Computed properties of TiTa3Al2C2 (P3m1)

The starting structure is that of TiNb3Al2C2 (P3m1), with Nb replaced by Ta.

PBEsol: plane-wave DFT (our DFT code), gave the structure
PET-MAD-S 1.6: machine-learned potential, relaxed for itself
RPBE: plane-wave DFT (GPAW), relaxed for itself

Computing times, on virtual CPUs of a shared Intel Xeon (Granite Rapids) server
Method | k-points | One run
PBEsol (our DFT code) | 13×13×3 | 53 s on 1 CPU
RPBE (GPAW) | 13×13×3 | not given
r2SCAN (our DFT code) | 13×13×3 | 51 s on 1 CPU
PET-MAD-S 1.6 | n/a | under 1 s on 1 CPU
One run is the wall time to compute the 8-atom cell from scratch, at fixed geometry with those k-points, plus any analysis of its bands, orbitals and charges, which differs between methods.

The formation energy's elemental references include diamond-cubic C. The resistivity is only the part that phonons cause in a perfect, ordered crystal, by the Boltzmann equation with harmonic phonons and no thermal expansion. In tests, half of 39 compounds measured 1.2 to 2 times PBEsol's, in part from their defects. A third measured more, carbides often several times as much, and a few somewhat less. Spin-orbit coupling is left out, and can matter with Ta: in tests with Ta, W, Re, Ir and Pt, leaving it out put the resistivity 4 to 36% low. The mean over directions is the inverse of the mean conductivity, and is near a polycrystal's value.

The crystal is trigonal, P3m1 (No. 156), with a = 3.053 Å, c = 13.834 Å. Its sites are C 1c (2/3, 1/3, 0.4959), 1c (2/3, 1/3, 0.0005); Al 1b (1/3, 2/3, 0.7490), 1a (0, 0, 0.2529); Ti 1b (1/3, 2/3, 0.4136); Ta 1a (0, 0, 0.5873), 1a (0, 0, 0.9098), 1b (1/3, 2/3, 0.0909).

At 0 K, PBEsol finds no imaginary vibration in a supercell of 144 atoms.

Property | Method and value
Formation energy (eV/atom) | PBEsol gives −0.653, PET-MAD-S 1.6 gives −0.685, RPBE gives −0.628
Volume per atom (Å³) | PBEsol gives 13.96, PET-MAD-S 1.6 gives 14.11, RPBE gives 14.57
Resistivity from phonons at 300 K (mean over directions), in μΩ cm | PBEsol gives 20.5
Bulk modulus (GPa) | PBEsol gives 192, PET-MAD-S 1.6 gives 150

It has no band gap in PBEsol, and the states at the Fermi level are mainly Ta d and Ti d.